Relaxed structures: In2NP

Biaxial strain was applied to In2NP in the (10-10) plane. Positive strain is tensile. Indices refer to the conventional cell of the ordered crystal (P3m1). The atoms and the rest of the lattice relaxed, so that the only stress is the imposed one.

In2NP (P3m1), relaxed in LDA (CP2K):
{"group": "P3m1", "cell": {"a": 3.792, "c": 6.351}, "sites": [["In", "1a", 0, 0, 0.9598], ["In", "1b", "1/3", "2/3", 0.5294], ["N", "1a", 0, 0, 0.6204], ["P", "1b", "1/3", "2/3", 0.1304]]}

In2NP (P3m1), -0.8% biaxial strain in the (10-10) plane, relaxed in r2SCAN (VASP):
{"group": "Cm", "cell": {"a": 6.705, "b": 3.813, "c": 6.326, "beta": 90.14}, "sites": [["In", "2a", 0.0008, 0, 0.4705], ["In", "2a", 0.1671, 0.5, 0.0377], ["N", "2a", 0.1681, 0.5, 0.3801], ["P", "2a", 0.4973, 0.5, 0.8717]]}

In2NP (P3m1), -0.8% biaxial strain in the (10-10) plane, relaxed in PBEsol (VASP):
{"group": "Cm", "cell": {"a": 6.667, "b": 3.787, "c": 6.33, "beta": 90.16}, "sites": [["In", "2a", 0.0009, 0, 0.4695], ["In", "2a", 0.1672, 0.5, 0.0397], ["N", "2a", 0.1684, 0.5, 0.3806], ["P", "2a", 0.4969, 0.5, 0.8702]]}

In2NP (P3m1), -0.8% biaxial strain in the (10-10) plane, relaxed in LDA (CP2K):
{"group": "Cm", "cell": {"a": 6.622, "b": 3.762, "c": 6.3, "beta": 90.15}, "sites": [["In", "2a", 0.0006, 0, 0.47], ["In", "2a", 0.1673, 0.5, 0.0395], ["N", "2a", 0.1682, 0.5, 0.3806], ["P", "2a", 0.4972, 0.5, 0.8699]]}

In2NP (P3m1), +0.8% biaxial strain in the (10-10) plane, relaxed in r2SCAN (VASP):
{"group": "Cm", "cell": {"a": 6.606, "b": 3.874, "c": 6.428, "beta": 90.12}, "sites": [["In", "2a", 0.0007, 0, 0.4717], ["In", "2a", 0.3339, 0, 0.039], ["N", "2a", 0.3348, 0, 0.3782], ["P", "2a", 0.4973, 0.5, 0.8711]]}

In2NP (P3m1), +0.8% biaxial strain in the (10-10) plane, relaxed in PBEsol (VASP):
{"group": "Cm", "cell": {"a": 6.56, "b": 3.848, "c": 6.432, "beta": 90.13}, "sites": [["In", "2a", 0.0007, 0, 0.4707], ["In", "2a", 0.334, 0, 0.0411], ["N", "2a", 0.3349, 0, 0.3786], ["P", "2a", 0.4971, 0.5, 0.8696]]}

In2NP (P3m1), +0.8% biaxial strain in the (10-10) plane, relaxed in LDA (CP2K):
{"group": "Cm", "cell": {"a": 6.517, "b": 3.823, "c": 6.402, "beta": 90.12}, "sites": [["In", "2a", 0.1659, 0.5, 0.9591], ["In", "2a", 0.4995, 0.5, 0.5289], ["N", "2a", 0.1652, 0.5, 0.6214], ["P", "2a", 0.0027, 0, 0.1307]]}

In2NP (P3m1), +1.6% biaxial strain in the (10-10) plane, relaxed in r2SCAN (VASP):
{"group": "Cm", "cell": {"a": 6.559, "b": 3.905, "c": 6.479, "beta": 90.2}, "sites": [["In", "2a", 0.0012, 0, 0.4721], ["In", "2a", 0.3346, 0, 0.0397], ["N", "2a", 0.336, 0, 0.3773], ["P", "2a", 0.4949, 0.5, 0.8709]]}

In2NP (P3m1), +1.6% biaxial strain in the (10-10) plane, relaxed in PBEsol (VASP):
{"group": "Cm", "cell": {"a": 6.511, "b": 3.878, "c": 6.483, "beta": 90.24}, "sites": [["In", "2a", 0.0012, 0, 0.4712], ["In", "2a", 0.3346, 0, 0.0417], ["N", "2a", 0.3363, 0, 0.3777], ["P", "2a", 0.4945, 0.5, 0.8695]]}

In2NP (P3m1), +1.6% biaxial strain in the (10-10) plane, relaxed in LDA (CP2K):
{"group": "Cm", "cell": {"a": 6.469, "b": 3.853, "c": 6.452, "beta": 90.22}, "sites": [["In", "2a", 0.0009, 0, 0.4715], ["In", "2a", 0.3348, 0, 0.0416], ["N", "2a", 0.3362, 0, 0.3777], ["P", "2a", 0.4947, 0.5, 0.8692]]}

In2NP (P3m1), +1.6% biaxial strain in the (10-10) plane, other dimensions held, relaxed in r2SCAN (VASP):
{"group": "Cm", "cell": {"a": 6.657, "b": 3.905, "c": 6.479, "beta": 90.0}, "sites": [["In", "2a", 0.0005, 0, 0.5282], ["In", "2a", 0.334, 0, 0.9612], ["N", "2a", 0.3345, 0, 0.6227], ["P", "2a", 0.4976, 0.5, 0.1279]]}

In2NP (P3m1), +1.6% biaxial strain in the (10-10) plane, other dimensions held, relaxed in PBEsol (VASP):
{"group": "Cm", "cell": {"a": 6.612, "b": 3.878, "c": 6.483, "beta": 90.0}, "sites": [["In", "2a", 0.0005, 0, 0.5293], ["In", "2a", 0.334, 0, 0.9591], ["N", "2a", 0.3346, 0, 0.6223], ["P", "2a", 0.4976, 0.5, 0.1293]]}

In2NP (P3m1), +1.6% biaxial strain in the (10-10) plane, other dimensions held, relaxed in LDA (CP2K):
{"group": "Cm", "cell": {"a": 6.569, "b": 3.853, "c": 6.452, "beta": 90.0}, "sites": [["In", "2a", 0.1659, 0.5, 0.0407], ["In", "2a", 0.4997, 0.5, 0.4711], ["N", "2a", 0.1655, 0.5, 0.3778], ["P", "2a", 0.0023, 0, 0.8704]]}
